BaSrSn2Br12 (R-3m)

This crystal was derived from BaSnF6 (R-3m) by replacing 50% of the Ba by Sr in an ordered pattern, then replacing F by Br.

How was it computed?
PBEsol: plane-wave DFT (GPAW), gave the structure
HSE06: hybrid DFT (VASP), at the PBEsol geometry
SevenNet-0: machine-learned potential, relaxed for itself
r2SCAN: meta-GGA DFT (VASP), at the PBEsol geometry

Computing times, on virtual CPUs of a shared Intel Xeon server
Method | k-points | One run
PBEsol (GPAW) | 4×4×4 | 3.7 min on 6 CPUs
r2SCAN (VASP) | 4×4×4 | not given
TASK (VASP) | 4×4×4 | not given
PBEsol0 (VASP) | 2×2×2 | not given
HSE06 (VASP) | 2×2×2 | not given
SevenNet-0 | n/a | under 1 s on 1 CPU
One run is the wall time to compute the 16-atom cell from scratch, at fixed geometry with those k-points, plus any analysis of its bands, orbitals and charges, which differs between methods.

The cell's proportions changed by 53% as it relaxed. A machine-learned potential finds that this structure, once disturbed, distorts and gains at least 29 meV per atom. The formation energy's elemental references include the Br2 molecule.

Where are the atoms?
The crystal is trigonal, R-3m (No. 166, hexagonal axes), with a = 12.040 Å, c = 15.487 Å. Its sites are Br 18h (0.2051, 0.1025, 0.3420), 18h (0.1018, 0.2037, 0.1429); Sn 6c (0, 0, 0.2440); Sr 3a (0, 0, 0); Ba 3b (0, 0, 1/2). Ba has 6 Br at 3.25 Å; Sr has 6 Br at 3.07 Å; Sn has 6 Br at 2.62 to 2.64 Å.

What does the calculation predict?
Property | Method and value
Band gap (eV) | PBEsol gives 1.21, HSE06 gives 2.37, r2SCAN gives 1.69
Formation energy (eV/atom) | PBEsol gives −1.348, SevenNet-0 gives −1.347
Volume per atom (Å³) | PBEsol gives 40.51, SevenNet-0 gives 48.73
Harmonic-mean electron mass (m_e) | PBEsol gives 0.312, r2SCAN gives 0.336
Harmonic-mean hole mass (m_e) | PBEsol gives 2.53, r2SCAN gives 2.54

In PBEsol the gap is direct; the valence edge is mainly Br p; the conduction edge is mainly Br p and Sn s.

What is known of its stability?
At 0 K, SevenNet-0 finds almost no stiffness against one strain.